Monoclinic NbSn2Se6 from first principles

This crystal was modelled from NbPt2S6 (C2/m; itself made from PtS2 by substitution) by replacing S by Se, then replacing Pt by Sn.

Structure relaxed by PBE+D3(BJ) in the program VASP.

Computing times, on virtual CPUs of a shared server
Method | k-points | One run
PBE+D3(BJ) (VASP) | 9×9×4 | 3.2 min on 4 CPUs
r2SCAN+rVV10 (VASP) | 9×9×4 | 5.2 min on 6 CPUs
One run is the wall time to compute the 9-atom cell from scratch, at fixed geometry with those k-points, plus any analysis of its bands, orbitals and charges, which differs between methods.

The density of states is a broadened average over interpolated bands, and can be 20% or more from the value at the Fermi level itself.

data_NbSn2Se6
_symmetry_space_group_name_H-M 'C2/m'
_symmetry_Int_Tables_number 12
_cell_length_a 13.526
_cell_length_b 3.695
_cell_length_c 8.96
_cell_angle_alpha 90
_cell_angle_beta 100.97
_cell_angle_gamma 90
loop_
_atom_site_label
_atom_site_fract_x
_atom_site_fract_y
_atom_site_fract_z
Se1 0.5172 0 0.2933
Se2 0.1826 0 0.6442
Se3 0.1393 0 0.0148
Nb1 0 0.5 0
Sn1 0.1699 0 0.3318

Property | PBE+D3(BJ)
Formation energy (eV/atom) | −0.466
Volume per atom (Å³) | 24.42
Density of states at E_F (states/eV per atom) | 0.26

It has no band gap in PBE+D3(BJ), and the states at the Fermi level are mainly Nb d and Se p.